Computed properties of Cu7PtAu (Imm2)

This crystal was built from Pt8Au (Immm) by replacing 87.5% of the Pt by Cu in an ordered pattern.

VASP relaxed the cell in r2SCAN, with PBE PAW potentials (Cu, Pt, Au), a 500 eV cutoff, Gaussian smearing of 0.1 eV. A copy was also relaxed with PBEsol (Quantum ESPRESSO) and the machine-learned potential PET-OMAD-S.

Computing times, on virtual CPUs of a shared AMD EPYC server
Method | k-points | One run
r2SCAN (VASP) | 11×11×11 | not given
PBEsol (Quantum ESPRESSO) | 11×11×11 | 10 min on 16 CPUs
PET-OMAD-S | n/a | under 1 s on 1 CPU
One run is the wall time to compute the 9-atom cell from scratch, at fixed geometry with those k-points, plus any analysis of its bands, orbitals and charges, which differs between methods.

The density of states is a broadened average over interpolated bands, and can be 20% or more from the value at the Fermi level itself.

{"space_group": "Imm2 (No. 44)", "abc_angstrom": [2.714, 7.899, 10.675], "angles": [90, 90, 90], "sites": [["Cu", "4d", 0, 0.3372, 0.0045], ["Pt", "2a", 0, 0, 0.3331], ["Cu", "2a", 0, 0, 0.6668], ["Cu", "4d", 0, 0.3332, 0.3269], ["Cu", "4d", 0, 0.3211, 0.6686], ["Au", "2a", 0, 0, 0.9999]]}

At 0 K, PET-OMAD-S finds no imaginary vibration in a supercell of 36 atoms. Its r2SCAN energy of mixing from Pt8Au and Cu8Au in the Immm structure is −74 meV/atom.

Property | Method and value
Formation energy (eV/atom) | r2SCAN gives −0.062, PBEsol gives −0.050, PET-OMAD-S gives −0.055
Volume per atom (Å³) | r2SCAN gives 12.71, PBEsol gives 12.45, PET-OMAD-S gives 12.48
Bulk modulus (GPa) | PET-OMAD-S gives 166
Density of states within 0.4 eV of E_F (states/eV per atom) | r2SCAN gives 0.29, PBEsol gives 0.32

It has no band gap in r2SCAN. The force field EAM disagrees on the bulk modulus, giving 101 GPa.